Mn2Co4AlGe (P4/nmm)

This crystal was derived from MnCo2Ge (Fm-3m) by making a 2 + 2 superlattice of Ge and Al (001) planes.

The geometry is from PBEsol (VASP, 500 eV cutoff) under symmetry constraints. Values from the machine-learned potential PET-OMat-S follow a separate relaxation.

Computing times, on virtual CPUs of a shared Intel Xeon server
Method | k-points | One run
PBEsol (VASP) | 8×8×3 | not given
MGGAC (VASP) | 8×8×3 | not given
PET-OMat-S | n/a | under 1 s on 1 CPU
PBEsol+DMFT (w2dynamics) | 10×10×4 | 15 min on 16 CPUs
One run is the wall time to compute the 16-atom cell from scratch, at fixed geometry with those k-points, plus any analysis of its bands, orbitals and charges, which differs between methods. DMFT's k-points and times are for primitive cells, which can have fewer atoms, and one run covers its bands and all the iterations of its loop.

The formation energy's elemental references include antiferromagnetic fcc Mn. The anisotropy is the energy with the spins across an axis, as a mean over such directions, less that with them along it. Here that axis is the crystal's main axis of symmetry. It is the spin-orbit part alone, with no dipolar or shape energy, for a perfectly ordered crystal at 0 K, from the magnetic force theorem on a finer k-mesh than the one listed (in the first method, 16×16×6). In tests on 17 metals, PBEsol gave the measured sign for 16, but came within a factor of two for only 10. The spins were started parallel, and another order may lie lower.

The crystal is tetragonal, P4/nmm (No. 129, origin choice 1), with a = 3.984 Å, c = 11.290 Å. Its sites are Mn 2c (0, 1/2, 0.3764), 2c (1/2, 0, 0.1261); Co 2b (0, 0, 1/2), 2a (0, 0, 0), 4f (0, 0, 0.2485); Al 2c (1/2, 0, 0.3753); Ge 2c (0, 1/2, 0.1255).

Formation energy (eV/atom): PBEsol gives −0.327, PET-OMat-S gives −0.330
Spin moment per atom (μB): PBEsol gives 1.13
Volume per atom (Å³): PBEsol gives 11.20, PET-OMat-S gives 11.65
Magnetocrystalline anisotropy (positive for an easy axis), in meV/atom: PBEsol gives 0.003

It has no band gap in PBEsol, and the states at the Fermi level are mainly Co d and Mn d. Dynamical mean-field theory (PBEsol+DMFT in w2dynamics; U = 7.3 eV and J = 0.88 eV on Co d; U = 6 eV and J = 0.76 eV on Mn d) describes the paramagnet at 600 K. Such results depend on U and J. The paramagnet is a bad metal, in which d electrons of Mn scatter too strongly to form quasiparticles, so it has no mass enhancement. It has unscreened d moments of up to 3.3 μB.

At 0 K, PET-OMat-S finds no imaginary vibration in a supercell of 64 atoms.